Relaxed structures: TiNH

In TiNH, every N atom was replaced by P or As. Each began in the structure of TiNH, and the atoms and the lattice relaxed within its symmetry.

TiNH (F-43m), relaxed in MS2 (VASP):
{"group": "F-43m", "cell": {"a": 4.664}, "sites": [["H", "4d", 0.25, 0.25, 0.75], ["N", "4c", 0.25, 0.25, 0.25], ["Ti", "4a", 0, 0, 0]]}

TiNH (F-43m), relaxed in TM (VASP):
{"group": "F-43m", "cell": {"a": 4.666}, "sites": [["H", "4c", 0.25, 0.25, 0.25], ["N", "4d", 0.25, 0.25, 0.75], ["Ti", "4a", 0, 0, 0]]}

TiNH (F-43m), relaxed in HSE12 (our DFT code):
{"group": "F-43m", "cell": {"a": 4.629}, "sites": [["H", "4d", 0.25, 0.25, 0.75], ["N", "4c", 0.25, 0.25, 0.25], ["Ti", "4a", 0, 0, 0]]}

TiNH (F-43m), relaxed in BLYP (SIESTA):
{"group": "F-43m", "cell": {"a": 4.734}, "sites": [["H", "4d", 0.25, 0.25, 0.75], ["N", "4c", 0.25, 0.25, 0.25], ["Ti", "4a", 0, 0, 0]]}

TiPH (F-43m), unstable to distortion according to a learned potential, relaxed in PBEsol (VASP):
{"group": "F-43m", "cell": {"a": 5.478}, "sites": [["H", "4d", 0.25, 0.25, 0.75], ["P", "4c", 0.25, 0.25, 0.25], ["Ti", "4a", 0, 0, 0]]}

TiPH (F-43m), unstable to distortion according to a learned potential, relaxed in rVV10 (our DFT code):
{"group": "F-43m", "cell": {"a": 5.58}, "sites": [["H", "4d", 0.25, 0.25, 0.75], ["P", "4c", 0.25, 0.25, 0.25], ["Ti", "4a", 0, 0, 0]]}

TiPH (F-43m), unstable to distortion according to a learned potential, relaxed in TM (VASP):
{"group": "F-43m", "cell": {"a": 5.515}, "sites": [["H", "4d", 0.25, 0.25, 0.75], ["P", "4c", 0.25, 0.25, 0.25], ["Ti", "4a", 0, 0, 0]]}

TiPH (F-43m), unstable to distortion according to a learned potential, relaxed in HSE06 (our DFT code):
{"group": "F-43m", "cell": {"a": 5.531}, "sites": [["H", "4c", 0.25, 0.25, 0.25], ["P", "4d", 0.25, 0.25, 0.75], ["Ti", "4a", 0, 0, 0]]}

TiPH (F-43m), unstable to distortion according to a learned potential, relaxed in HSE12 (our DFT code):
{"group": "F-43m", "cell": {"a": 5.532}, "sites": [["H", "4c", 0.25, 0.25, 0.25], ["P", "4d", 0.25, 0.25, 0.75], ["Ti", "4a", 0, 0, 0]]}

TiPH (F-43m), unstable to distortion according to a learned potential, relaxed in BLYP (SIESTA):
{"group": "F-43m", "cell": {"a": 5.641}, "sites": [["H", "4d", 0.25, 0.25, 0.75], ["P", "4c", 0.25, 0.25, 0.25], ["Ti", "4a", 0, 0, 0]]}

TiAsH (F-43m), unstable to distortion according to a learned potential, relaxed in PBEsol (VASP):
{"group": "F-43m", "cell": {"a": 5.671}, "sites": [["As", "4d", 0.25, 0.25, 0.75], ["H", "4c", 0.25, 0.25, 0.25], ["Ti", "4a", 0, 0, 0]]}

TiAsH (F-43m), unstable to distortion according to a learned potential, relaxed in rVV10 (our DFT code):
{"group": "F-43m", "cell": {"a": 5.784}, "sites": [["As", "4d", 0.25, 0.25, 0.75], ["H", "4c", 0.25, 0.25, 0.25], ["Ti", "4a", 0, 0, 0]]}

TiAsH (F-43m), unstable to distortion according to a learned potential, relaxed in MS2 (VASP):
{"group": "F-43m", "cell": {"a": 5.736}, "sites": [["As", "4d", 0.25, 0.25, 0.75], ["H", "4c", 0.25, 0.25, 0.25], ["Ti", "4a", 0, 0, 0]]}

TiAsH (F-43m), unstable to distortion according to a learned potential, relaxed in TM (VASP):
{"group": "F-43m", "cell": {"a": 5.7}, "sites": [["As", "4d", 0.25, 0.25, 0.75], ["H", "4c", 0.25, 0.25, 0.25], ["Ti", "4a", 0, 0, 0]]}

TiAsH (F-43m), unstable to distortion according to a learned potential, relaxed in HSE06 (our DFT code):
{"group": "F-43m", "cell": {"a": 5.722}, "sites": [["As", "4c", 0.25, 0.25, 0.25], ["H", "4d", 0.25, 0.25, 0.75], ["Ti", "4a", 0, 0, 0]]}

TiAsH (F-43m), unstable to distortion according to a learned potential, relaxed in HSE12 (our DFT code):
{"group": "F-43m", "cell": {"a": 5.721}, "sites": [["As", "4c", 0.25, 0.25, 0.25], ["H", "4d", 0.25, 0.25, 0.75], ["Ti", "4a", 0, 0, 0]]}

TiAsH (F-43m), unstable to distortion according to a learned potential, relaxed in BLYP (SIESTA):
{"group": "F-43m", "cell": {"a": 5.842}, "sites": [["As", "4d", 0.25, 0.25, 0.75], ["H", "4c", 0.25, 0.25, 0.25], ["Ti", "4a", 0, 0, 0]]}
